Relaxed structures: Mg3Y2Co2

One point defect at a time was put into Mg3Y2Co2: Y-on-Co antisite; Y vacancy. The perfect cell has 35 atoms. Its lattice was held, and the atoms relaxed.

Mg3Y2Co2 (Cmmm), relaxed in PBEsol:
{"group": "Cmmm", "cell": {"a": 3.724, "b": 20.949, "c": 3.763}, "sites": [["Co", "4j", 0, 0.2808, 0.5], ["Mg", "2a", 0, 0, 0], ["Mg", "4j", 0, 0.4168, 0.5], ["Y", "4i", 0, 0.1777, 0]]}

A neutral Y-on-Co antisite in Mg3Y2Co2 (Cmmm), 35-atom cell, spin-polarized, relaxed in r2SCAN:
35
Lattice="-7.3843 0 3.9023 -3.6921 0 -7.8045 1.8461 -10.473 3.9023" pbc="T T T"
Mg -5.422 -1.644 -5.939
Y -7.175 -3.567 -4.063
Y -1.858 -6.952 -3.889
Y -3.902 -3.567 -3.741
Co -1.886 -4.649 -2.177
Mg -1.923 -1.635 -2.087
Mg -3.711 -8.809 -1.961
Co -3.764 -5.806 -1.956
Y -9.23 -4.398 -1.951
Mg -9.23 -1.375 -1.951
Co -7.342 -6.146 -1.947
Co -5.7 -4.619 -1.903
Mg -5.655 -1.644 -1.865
Y -0.207 -3.586 -0.21
Mg -5.414 -10.444 -0.024
Mg -1.97 -10.444 0.024
Y -5.529 -6.808 0.037
Y -1.855 -6.808 -0.037
Y -3.692 -3.677 0
Mg -3.692 -0.069 0
Y -7.177 -3.586 0.21
Mg -0.089 -8.849 1.91
Co -0.042 -6.146 1.947
Co -1.684 -4.619 1.903
Mg -7.384 -8.819 1.951
Mg -3.674 -8.809 1.961
Co -7.384 -5.858 1.951
Co -3.62 -5.806 1.956
Mg -5.461 -1.635 2.087
Co -5.498 -4.649 2.177
Mg 1.776 -10.461 3.799
Y -5.526 -6.952 3.889
Y -1.846 -6.844 3.902
Mg -5.468 -10.461 4.006
Mg -3.604 -8.849 5.895

A neutral Y-on-Co antisite in Mg3Y2Co2 (Cmmm), 35-atom cell, spin-polarized, relaxed in PBEsol:
35
Lattice="-7.4489 0 3.7634 -3.7245 0 -7.5269 1.8622 -10.4747 3.7634" pbc="T T T"
Mg -5.485 -1.697 -5.734
Y -7.226 -3.645 -3.914
Y -1.878 -6.901 -3.76
Y -3.947 -3.645 -3.613
Co -1.904 -4.606 -2.09
Mg -1.932 -1.722 -2.056
Mg -3.76 -8.751 -1.91
Co -7.381 -6.039 -1.862
Co -3.768 -5.899 -1.882
Y -9.311 -4.416 -1.882
Mg -9.311 -1.38 -1.882
Co -5.674 -4.55 -1.83
Mg -5.688 -1.697 -1.792
Y -0.231 -3.683 -0.21
Y -1.891 -6.774 -0.05
Mg -5.449 -10.457 -0.027
Mg -1.999 -10.457 0.027
Y -3.724 -3.73 0
Mg -3.724 -0.068 0
Y -5.558 -6.774 0.05
Y -7.218 -3.683 0.21
Mg -0.09 -8.783 1.838
Co -1.775 -4.55 1.83
Mg -7.449 -8.773 1.882
Mg -3.689 -8.751 1.91
Co -7.449 -5.953 1.882
Co -0.068 -6.039 1.862
Co -3.681 -5.899 1.882
Co -5.545 -4.606 2.09
Mg -5.517 -1.722 2.056
Mg 1.772 -10.456 3.64
Y -5.571 -6.901 3.76
Y -1.862 -6.775 3.763
Mg -5.497 -10.456 3.887
Mg -3.635 -8.783 5.689

A neutral Y vacancy in Mg3Y2Co2 (Cmmm), 35-atom cell, spin-polarized, relaxed in r2SCAN:
34
Lattice="-7.3843 0 3.9023 -3.6921 0 -7.8045 1.8461 -10.473 3.9023" pbc="T T T"
Mg -5.538 -1.626 -5.853
Y -7.401 -3.652 -3.908
Y -3.692 -3.692 -3.902
Co -7.455 -5.917 -2.138
Mg -3.692 -8.834 -1.951
Co -3.692 -5.881 -1.951
Co -5.586 -4.719 -1.967
Mg -5.54 -1.707 -1.95
Mg -1.844 -1.707 -1.952
Co -1.798 -4.719 -1.935
Co -9.212 -4.588 -1.928
Mg -9.278 -1.674 -1.924
Y -9.163 -6.816 0.041
Y -5.605 -6.816 -0.041
Y -7.384 -3.715 0
Y -3.692 -3.692 0
Mg -7.384 -0.235 0
Mg -5.578 -10.407 0.062
Mg -1.892 -10.413 0.149
Y -1.983 -6.85 0.075
Mg 0.338 -8.613 1.635
Co 0.063 -5.841 1.823
Co -5.556 -4.588 1.928
Mg -5.49 -1.674 1.924
Co -1.846 -4.684 1.951
Co -7.314 -5.917 2.138
Co -3.755 -5.841 2.079
Mg -7.307 -8.742 2.19
Mg -4.03 -8.613 2.268
Mg -1.8 -10.413 3.753
Y -1.709 -6.85 3.827
Y -7.367 -3.652 3.908
Mg -3.77 -8.742 5.615
Mg -5.498 -10.407 7.743

A neutral Y vacancy in Mg3Y2Co2 (Cmmm), 35-atom cell, spin-polarized, relaxed in PBEsol:
34
Lattice="-7.4489 0 3.7634 -3.7245 0 -7.5269 1.8622 -10.4747 3.7634" pbc="T T T"
Mg -5.587 -1.693 -5.645
Y -7.453 -3.724 -3.761
Y -3.697 -3.749 -3.784
Co -7.457 -5.861 -1.972
Mg -3.724 -8.772 -1.882
Co -3.724 -5.928 -1.882
Co -9.301 -4.643 -1.913
Co -5.578 -4.649 -1.909
Co -1.871 -4.649 -1.854
Mg -9.338 -1.757 -1.893
Mg -5.567 -1.768 -1.915
Mg -1.882 -1.768 -1.848
Mg -9.246 -10.4 -0.024
Mg -5.652 -10.4 0.024
Y -9.254 -6.768 0.048
Y -5.644 -6.768 -0.048
Y -1.962 -6.795 0.045
Y -7.449 -3.767 0
Y -3.752 -3.749 0.021
Mg -7.449 -0.231 0
Mg -1.857 -10.412 0.085
Mg 0.274 -8.605 1.656
Co 0.034 -5.85 1.808
Co -1.862 -4.667 1.882
Co -5.597 -4.643 1.913
Mg -5.56 -1.757 1.893
Co -7.441 -5.861 1.972
Co -3.759 -5.85 1.955
Mg -7.286 -8.625 2.131
Mg -3.998 -8.605 2.107
Mg -1.868 -10.412 3.678
Y -1.762 -6.795 3.718
Y -7.445 -3.724 3.761
Mg -3.887 -8.625 5.396
